Relaxed structures: InSe

The amount of Bi in InSe was varied, by putting it in place of one Se atom (site 1 of 2) in cells of 32 and 8 atoms. In each cell the atoms and the lattice relaxed.

Bi substituting for Se (site 1 of 2) in InSe (P-6m2), 6.25% Bi, spin-polarized, relaxed in PBE+D3(BJ) (GPAW):
{"group": "P3m1", "cell": {"a": 8.099, "c": 16.569}, "sites": [["Bi", "1a", 0, 0, 0.8128], ["In", "1b", "1/3", "2/3", 0.0864], ["In", "1b", "1/3", "2/3", 0.9179], ["In", "1c", "2/3", "1/3", 0.4115], ["In", "1c", "2/3", "1/3", 0.5791], ["In", "3d", 0.167, 0.334, 0.4145], ["In", "3d", 0.1678, 0.3356, 0.5826], ["In", "3d", 0.3232, 0.1616, 0.9196], ["In", "3d", 0.3351, 0.1675, 0.0875], ["Se", "1a", 0, 0, 0.1639], ["Se", "1b", "1/3", "2/3", 0.3378], ["Se", "1b", "1/3", "2/3", 0.6612], ["Se", "3d", 0.0016, 0.5008, 0.1649], ["Se", "3d", 0.3313, 0.1656, 0.3375], ["Se", "3d", 0.3358, 0.1679, 0.6579], ["Se", "3d", 0.5015, 0.003, 0.8452]]}

Bi substituting for Se (site 1 of 2) in InSe (P-6m2), 25% Bi, relaxed in PBE+D3(BJ) (GPAW):
8
Lattice="3.9897 0 0 -1.9948 3.4552 0 0 0 17.3258" pbc="T T T"
In 0 2.303 1.634
Se 1.995 1.152 2.953
Se 0 2.303 5.872
In 0 0 7.167
In 0 0 9.95
Se 0 2.303 11.278
Bi 1.995 1.152 14.271
In 0 2.303 16.179
